Computed properties of Ba2Mg3Zn (R-3m)

This crystal was built from Ba2Mg3Al (R-3m) by replacing Al by Zn.

How was it computed?
Structure relaxed by PBEsol in our DFT code. Relaxed separately: the hybrid HSE06 (our DFT code).

Computing times, on virtual CPUs of a shared AMD EPYC server
Method | k-points | One run
PBEsol (our DFT code) | 7×7×7 | 27 s on 1 CPU
r2SCAN (our DFT code) | 7×7×7 | 46 s on 1 CPU
mBEEF (VASP) | 7×7×7 | not given
HSEsol (our DFT code) | 6×6×6 | 49 s on 4 CPUs
HSE06 (our DFT code) | 6×6×6 | 47 s on 4 CPUs
One run is the wall time to compute the 6-atom cell from scratch, at fixed geometry with those k-points, plus any analysis of its bands, orbitals and charges, which differs between methods.

PBEsol: This metal's shear constants change too much with the k-mesh or smearing to give. The plasma energy is the unscreened one, from the bands' slopes on the Fermi surface, which was sampled on a fine grid of its own, and not on the k-mesh. It is not the plasmon's energy, which is shifted by transitions between bands. Among metals that have been measured, Drude fits to optical data mostly come within 10% of such values for simple and noble metals. They are up to about 40% lower for transition metals and their compounds, and lower still for strongly correlated ones. The mean over directions is a root mean square. The product ρλ of resistivity and mean free path follows from the Fermi surface alone, which was sampled on a fine grid of its own, and not on the k-mesh. It assumes one mean free path λ for all electrons, and gives neither ρ nor λ by itself. The smaller it is, the less resistivity a thin film's or wire's surfaces add. As a guide to real films it is rough: among metals that have been measured, fits to resistivity against thickness match it for some, and are larger for most, at times tenfold. The mean over directions is a harmonic one. HSE06 tends to make a metal's bands too wide and its moments too large, so a GGA is often nearer to measurement.

What does the calculation predict?
Property | PBEsol | HSE06
Formation energy (eV/atom) | −0.081 | −0.075
Volume per atom (Å³) | 30.17 | 32.35
Drude plasma energy (mean over directions), in eV | 3.52 | n/a
Resistivity times mean free path, ρλ (mean over directions), in 10⁻¹⁶ Ω m² | 14.1 | n/a

It has no band gap in PBEsol. It has none in HSEsol or HSE06 either.

What is known of its stability?
At 0 K, PBEsol finds no imaginary vibration in a supercell of 48 atoms, though the machine-learned potential SevenNet-0 finds it unstable, with imaginary vibration at the zone centre (down to 59i cm⁻¹).

Where are the atoms?
The crystal is trigonal (R-3m). Its primitive cell in extended XYZ format, in Å:
6
Lattice="3.1688 1.8295 5.2043 -3.1688 1.8295 5.2043 0 -3.659 5.2043" pbc="T T T"
Mg 0 -1.83 2.602
Mg 1.584 0.915 2.602
Mg -1.584 0.915 2.602
Zn 0 0 0
Ba 0 0 5.819
Ba 0 0 9.794